Relaxed structures: Ga5N3P2

In Ga5N3P2, every P atom was replaced by As or Sb. Each began in the structure of Ga5N3P2, and the atoms and the lattice relaxed within its symmetry.

Ga5N3As2 (R3m), relaxed in HSE06:
{"group": "R3m", "cell": {"a": 3.497, "c": 43.824}, "sites": [["As", "3a", 0, 0, 0.1444], ["As", "3a", 0, 0, 0.5579], ["Ga", "3a", 0, 0, 0.0043], ["Ga", "3a", 0, 0, 0.199], ["Ga", "3a", 0, 0, 0.3946], ["Ga", "3a", 0, 0, 0.614], ["Ga", "3a", 0, 0, 0.785], ["N", "3a", 0, 0, 0.3503], ["N", "3a", 0, 0, 0.7408], ["N", "3a", 0, 0, 0.9597]]}

Ga5N3As2 (R3m), relaxed in HISS:
{"group": "R3m", "cell": {"a": 3.474, "c": 43.428}, "sites": [["As", "3a", 0, 0, 0.1444], ["As", "3a", 0, 0, 0.5578], ["Ga", "3a", 0, 0, 0.0042], ["Ga", "3a", 0, 0, 0.1991], ["Ga", "3a", 0, 0, 0.3947], ["Ga", "3a", 0, 0, 0.6136], ["Ga", "3a", 0, 0, 0.7853], ["N", "3a", 0, 0, 0.3504], ["N", "3a", 0, 0, 0.741], ["N", "3a", 0, 0, 0.9597]]}

Ga5N3Sb2 (R3m), unstable to distortion according to a learned potential, relaxed in HSE06:
{"group": "R3m", "cell": {"a": 3.151, "c": 59.421}, "sites": [["Ga", "3a", 0, 0, 0.2392], ["Ga", "3a", 0, 0, 0.3718], ["Ga", "3a", 0, 0, 0.617], ["Ga", "3a", 0, 0, 0.8059], ["Ga", "3a", 0, 0, 0.9942], ["N", "3a", 0, 0, 0.027], ["N", "3a", 0, 0, 0.2728], ["N", "3a", 0, 0, 0.6498], ["Sb", "3a", 0, 0, 0.4174], ["Sb", "3a", 0, 0, 0.8549]]}

Ga5N3Sb2 (R3m), unstable to distortion according to a learned potential, relaxed in HISS:
{"group": "R3m", "cell": {"a": 3.133, "c": 59.4}, "sites": [["Ga", "3a", 0, 0, 0.0058], ["Ga", "3a", 0, 0, 0.1938], ["Ga", "3a", 0, 0, 0.3827], ["Ga", "3a", 0, 0, 0.6286], ["Ga", "3a", 0, 0, 0.7602], ["N", "3a", 0, 0, 0.3501], ["N", "3a", 0, 0, 0.7269], ["N", "3a", 0, 0, 0.9732], ["Sb", "3a", 0, 0, 0.1453], ["Sb", "3a", 0, 0, 0.5833]]}

Ga5N3As2 (R3m), held on the lattice of Ga5N3P2, relaxed in HSE06:
{"group": "R3m", "cell": {"a": 3.446, "c": 42.768}, "sites": [["As", "3a", 0, 0, 0.1446], ["As", "3a", 0, 0, 0.5583], ["Ga", "3a", 0, 0, 0.0045], ["Ga", "3a", 0, 0, 0.199], ["Ga", "3a", 0, 0, 0.3948], ["Ga", "3a", 0, 0, 0.6142], ["Ga", "3a", 0, 0, 0.7849], ["N", "3a", 0, 0, 0.3499], ["N", "3a", 0, 0, 0.7404], ["N", "3a", 0, 0, 0.9594]]}

Ga5N3As2 (R3m), held on the lattice of Ga5N3P2, relaxed in HISS:
{"group": "R3m", "cell": {"a": 3.421, "c": 42.461}, "sites": [["As", "3a", 0, 0, 0.4419], ["As", "3a", 0, 0, 0.8555], ["Ga", "3a", 0, 0, 0.2148], ["Ga", "3a", 0, 0, 0.3862], ["Ga", "3a", 0, 0, 0.6051], ["Ga", "3a", 0, 0, 0.8009], ["Ga", "3a", 0, 0, 0.9956], ["N", "3a", 0, 0, 0.0406], ["N", "3a", 0, 0, 0.2595], ["N", "3a", 0, 0, 0.65]]}
